Relaxed structures: Li2ReO3

In Li2ReO3, every O atom was replaced by S or Se. Each began in the structure of Li2ReO3, and the atoms and the lattice relaxed within its symmetry.

Li2ReO3 (R-3c), spin-polarized, not the ground state, relaxed in PBEsol (VASP):
{"group": "R-3c", "cell": {"a": 4.915, "c": 14.899}, "sites": [["Li", "12c", 0, 0, 0.1749], ["O", "18e", 0, 0.3543, 0.75], ["Re", "6b", 0, 0, 0]]}

Li2ReO3 (R-3c), spin-polarized, not the ground state, relaxed in N12 (VASP):
{"group": "R-3c", "cell": {"a": 4.898, "c": 14.783}, "sites": [["Li", "12c", 0, 0, 0.1751], ["O", "18e", 0, 0.355, 0.75], ["Re", "6b", 0, 0, 0]]}

Li2ReO3 (R-3c), spin-polarized, not the ground state, relaxed in r2SCAN (VASP) (doubtful):
{"group": "R-3c", "cell": {"a": 4.994, "c": 14.86}, "sites": [["Li", "12c", 0, 0, 0.1758], ["O", "18e", 0, 0.3448, 0.75], ["Re", "6b", 0, 0, 0]]}

Li2ReS3 (R-3c), relaxed in PBEsol (VASP):
{"group": "R-3c", "cell": {"a": 5.998, "c": 16.562}, "sites": [["Li", "12c", 0, 0, 0.1732], ["Re", "6b", 0, 0, 0], ["S", "18e", 0, 0.3467, 0.75]]}

Li2ReS3 (R-3c), relaxed in N12 (VASP):
{"group": "R-3c", "cell": {"a": 5.954, "c": 16.51}, "sites": [["Li", "12c", 0, 0, 0.1727], ["Re", "6b", 0, 0, 0], ["S", "18e", 0, 0.3481, 0.75]]}

Li2ReSe3 (R-3c), relaxed in N12 (VASP):
{"group": "R-3c", "cell": {"a": 6.353, "c": 16.936}, "sites": [["Li", "12c", 0, 0, 0.1713], ["Re", "6b", 0, 0, 0], ["Se", "18e", 0, 0.3441, 0.75]]}

Li2ReSe3 (R-3c), relaxed in r2SCAN (VASP):
{"group": "R-3c", "cell": {"a": 6.413, "c": 17.23}, "sites": [["Li", "12c", 0, 0, 0.1718], ["Re", "6b", 0, 0, 0], ["Se", "18e", 0, 0.3447, 0.75]]}
